Computed properties of Li2C2N2TeSe (P3m1)

Li2C2N2TeSe was modelled from CuCNS (P63mc) by making a 2 + 2 superlattice of S and Se (0001) planes, then replacing S by Te, then replacing Cu by Li.

Structure relaxed by r2SCAN in the program VASP. Also run on that structure: the hybrid HSE06 (VASP). Relaxed separately: PBEsol (VASP).

Computing times, on virtual CPUs of a shared Intel Xeon server
Method | k-points | One run
r2SCAN (VASP) | 7×7×1 | 5.7 min on 4 CPUs
PBEsol (VASP) | 7×7×1 | 3.7 min on 1 CPU
LAK (VASP) | 7×7×1 | 51 min on 1 CPU
MGGAC (VASP) | 7×7×1 | 16 min on 1 CPU
SCAN0 (VASP) | 4×4×1 | 2.9 min on 8 CPUs
HSE06 (VASP) | 4×4×1 | 2.8 min on 8 CPUs
One run is the wall time to compute the 16-atom cell from scratch, at fixed geometry with those k-points, plus any analysis of its bands, orbitals and charges, which differs between methods.

Spin-orbit coupling is left out of the properties listed below, though the crystal holds Te. The formation energy's elemental references include diamond-cubic C.

The crystal is trigonal, P3m1 (No. 156), with a = 4.612 Å, c = 22.596 Å. Its sites are C 1b (1/3, 2/3, 0.1455), 1b (1/3, 2/3, 0.6282), 1c (2/3, 1/3, 0.3867), 1c (2/3, 1/3, 0.8863); N 1b (1/3, 2/3, 0.0938), 1b (1/3, 2/3, 0.5766), 1c (2/3, 1/3, 0.3350), 1c (2/3, 1/3, 0.8347); Se 1b (1/3, 2/3, 0.2253), 1c (2/3, 1/3, 0.4666); Te 1b (1/3, 2/3, 0.7175), 1c (2/3, 1/3, 0.9756); Li 1b (1/3, 2/3, 0.0085), 1b (1/3, 2/3, 0.4912), 1c (2/3, 1/3, 0.2496), 1c (2/3, 1/3, 0.7490).

Property | r2SCAN | HSE06 | PBEsol
Band gap (eV) | 3.45 | 4.07 | 3.13
Formation energy (eV/atom) | −0.260 | n/a | −0.122
Volume per atom (Å³) | 26.02 | n/a | 25.75
Harmonic-mean electron mass (m_e) | 1.350 | n/a | 1.245
Harmonic-mean hole mass (m_e) | 1.09 | n/a | 1.06

In r2SCAN the gap is direct; the valence edge is mainly Te p.

At 0 K, the machine-learned potential MACE-MPA-0 finds no imaginary vibration in a supercell of 64 atoms.